Computed properties of SnAg2SbBi2 (Cm)

SnAg2SbBi2 was modelled from InAu2SbBi2 (R3m; itself made from AuIn2 by substitution) by replacing In by Sn, then replacing Au by Ag.

Our DFT code relaxed the cell in PBEsol, with our DFT code's soft PAW datasets, plane waves to 420 eV, Gaussian smearing of 0.1 eV. A copy was also relaxed with the hybrid HSE06 (our DFT code) and r2SCAN (VASP).

Computing times, on virtual CPUs of a shared AMD EPYC server
Method | k-points | One run
PBEsol (our DFT code) | 9×9×4 | 92 s on 1 CPU
r2SCAN (VASP) | 9×9×4 | not given
HSE06 (our DFT code) | 7×7×3 | 59 s on 4 CPUs
One run is the wall time to compute the 6-atom cell from scratch, at fixed geometry with those k-points, plus any analysis of its bands, orbitals and charges, which differs between methods.

PBEsol: This metal's shear constants change too much with the k-mesh or smearing to give. HSE06 tends to make a metal's bands too wide and its moments too large, so a GGA is often nearer to measurement. The density of states is a broadened average over interpolated bands, and can be 20% or more from the value at the Fermi level itself.

The crystal is monoclinic (Cm). Its primitive cell in JSON:
{"lattice_angstrom": [[2.3832, -4.1837, -0.0262], [4.8148, 0.0279, -0.0262], [-2.4485, 1.4136, 7.9659]], "species": ["Sn", "Sb", "Ag", "Ag", "Bi", "Bi"], "fractional": [[0.8774, 0.8774, 0.6248], [0.6222, 0.6222, 0.8742], [0.9943, 0.9943, 0.9861], [0.5052, 0.5052, 0.5131], [0.1237, 0.1237, 0.3745], [0.3772, 0.3772, 0.1274]]}

At 0 K, PBEsol finds no imaginary vibration at the zone centre. The machine-learned potential PET-MAD-S 1.6 relaxes the crystal into a higher symmetry, or very nearly so. In PBEsol it is unstable against its elements.

Property | Method and value
Formation energy (eV/atom) | PBEsol gives 0.046, HSE06 gives 0.099
Volume per atom (Å³) | PBEsol gives 26.77, HSE06 gives 27.65, r2SCAN gives 27.67
Bulk modulus (GPa) | PBEsol gives 67, HSE06 gives 60, r2SCAN gives 62
Density of states at E_F (states/eV per atom) | PBEsol gives 0.37, HSE06 gives 0.28, r2SCAN gives 0.38

It has no band gap in PBEsol. It has none in HSE06 either. r2SCAN in our DFT code has no result, as it relaxes the parent to another structure.